Relaxed structures: TaPd

In TaPd, every Pd atom was replaced by Ni or Ag. Each began in the structure of TaPd, and the atoms and the lattice relaxed within its symmetry.

TaPd (P4/mmm), relaxed in optB88-vdW (VASP):
{"group": "P4/mmm", "cell": {"a": 2.817, "c": 4.115}, "sites": [["Pd", "1d", 0.5, 0.5, 0.5], ["Ta", "1a", 0, 0, 0]]}

TaPd (P4/mmm), relaxed in rMS-RPBEl (VASP):
{"group": "P4/mmm", "cell": {"a": 2.791, "c": 4.089}, "sites": [["Pd", "1d", 0.5, 0.5, 0.5], ["Ta", "1a", 0, 0, 0]]}

TaPd (P4/mmm), relaxed in r2SCAN+rVV10 (our DFT code):
{"group": "P4/mmm", "cell": {"a": 2.789, "c": 4.084}, "sites": [["Pd", "1d", 0.5, 0.5, 0.5], ["Ta", "1a", 0, 0, 0]]}

TaPd (P4/mmm), relaxed in AM05 (SIESTA):
{"group": "P4/mmm", "cell": {"a": 2.778, "c": 4.057}, "sites": [["Pd", "1d", 0.5, 0.5, 0.5], ["Ta", "1a", 0, 0, 0]]}

TaNi (P4/mmm), relaxed in optB88-vdW (VASP):
{"group": "P4/mmm", "cell": {"a": 2.763, "c": 3.75}, "sites": [["Ni", "1d", 0.5, 0.5, 0.5], ["Ta", "1a", 0, 0, 0]]}

TaNi (P4/mmm), relaxed in rMS-RPBEl (VASP):
{"group": "P4/mmm", "cell": {"a": 2.732, "c": 3.744}, "sites": [["Ni", "1d", 0.5, 0.5, 0.5], ["Ta", "1a", 0, 0, 0]]}

TaNi (P4/mmm), relaxed in r2SCAN+rVV10 (our DFT code):
{"group": "P4/mmm", "cell": {"a": 2.729, "c": 3.731}, "sites": [["Ni", "1d", 0.5, 0.5, 0.5], ["Ta", "1a", 0, 0, 0]]}

TaNi (P4/mmm), relaxed in HSE06 (our DFT code):
{"group": "P4/mmm", "cell": {"a": 2.715, "c": 3.8}, "sites": [["Ni", "1d", 0.5, 0.5, 0.5], ["Ta", "1a", 0, 0, 0]]}

TaNi (P4/mmm), relaxed in AM05 (SIESTA):
{"group": "P4/mmm", "cell": {"a": 2.722, "c": 3.703}, "sites": [["Ni", "1d", 0.5, 0.5, 0.5], ["Ta", "1a", 0, 0, 0]]}

TaAg (P4/mmm), relaxed in rMS-RPBEl (VASP):
{"group": "P4/mmm", "cell": {"a": 2.813, "c": 4.329}, "sites": [["Ag", "1d", 0.5, 0.5, 0.5], ["Ta", "1a", 0, 0, 0]]}

TaAg (P4/mmm), relaxed in r2SCAN+rVV10 (our DFT code):
{"group": "P4/mmm", "cell": {"a": 2.814, "c": 4.312}, "sites": [["Ag", "1d", 0.5, 0.5, 0.5], ["Ta", "1a", 0, 0, 0]]}

TaAg (P4/mmm), relaxed in AM05 (SIESTA):
{"group": "P4/mmm", "cell": {"a": 2.771, "c": 4.377}, "sites": [["Ag", "1d", 0.5, 0.5, 0.5], ["Ta", "1a", 0, 0, 0]]}

TaNi (P4/mmm), held on the lattice of TaPd, spin-polarized, relaxed in r2SCAN (our DFT code):
{"group": "P4/mmm", "cell": {"a": 2.798, "c": 4.098}, "sites": [["Ni", "1d", 0.5, 0.5, 0.5], ["Ta", "1a", 0, 0, 0]]}

TaNi (P4/mmm), held on the lattice of TaPd, spin-polarized, relaxed in PBEsol (our DFT code):
{"group": "P4/mmm", "cell": {"a": 2.784, "c": 4.067}, "sites": [["Ni", "1d", 0.5, 0.5, 0.5], ["Ta", "1a", 0, 0, 0]]}

TaNi (P4/mmm), held on the lattice of TaPd, spin-polarized, relaxed in rMS-RPBEl (VASP):
{"group": "P4/mmm", "cell": {"a": 2.791, "c": 4.088}, "sites": [["Ni", "1d", 0.5, 0.5, 0.5], ["Ta", "1a", 0, 0, 0]]}

TaNi (P4/mmm), held on the lattice of TaPd, spin-polarized, relaxed in r2SCAN+rVV10 (our DFT code):
{"group": "P4/mmm", "cell": {"a": 2.789, "c": 4.084}, "sites": [["Ni", "1d", 0.5, 0.5, 0.5], ["Ta", "1a", 0, 0, 0]]}

TaNi (P4/mmm), held on the lattice of TaPd, spin-polarized, relaxed in HSE06 (our DFT code):
{"group": "P4/mmm", "cell": {"a": 2.794, "c": 4.101}, "sites": [["Ni", "1d", 0.5, 0.5, 0.5], ["Ta", "1a", 0, 0, 0]]}

TaNi (P4/mmm), held on the lattice of TaPd, spin-polarized, relaxed in AM05 (SIESTA):
{"group": "P4/mmm", "cell": {"a": 2.778, "c": 4.057}, "sites": [["Ni", "1d", 0.5, 0.5, 0.5], ["Ta", "1a", 0, 0, 0]]}
